Relaxed structures: SnO

In SnO, every Sn atom was replaced by Ge or Pb. Each began in the structure of SnO, and the atoms and the lattice relaxed within its symmetry.

GeO (Pmn21), relaxed in rev-vdW-DF2 (VASP):
{"group": "Pmn2_1", "cell": {"a": 3.018, "b": 4.544, "c": 4.682}, "sites": [["Ge", "2a", 0, 0.2338, 0.4549], ["O", "2a", 0, 0.9893, 0.7951]]}

GeO (Pmn21), relaxed in LDA (Quantum ESPRESSO):
{"group": "Pmn2_1", "cell": {"a": 2.946, "b": 4.328, "c": 4.567}, "sites": [["Ge", "2a", 0, 0.245, 0.4539], ["O", "2a", 0, 0.9895, 0.7961]]}

PbO (Pmn21), relaxed in LDA (Quantum ESPRESSO):
{"group": "Pmn2_1", "cell": {"a": 3.433, "b": 5.942, "c": 3.445}, "sites": [["O", "2a", 0, 0.8619, 0.6448], ["Pb", "2a", 0, 0.2334, 0.6052]]}

PbO (Pmn21), held on the lattice of SnO, relaxed in LDA (Quantum ESPRESSO):
{"group": "Pmn2_1", "cell": {"a": 3.295, "b": 5.688, "c": 3.697}, "sites": [["O", "2a", 0, 0.857, 0.671], ["Pb", "2a", 0, 0.2409, 0.579]]}
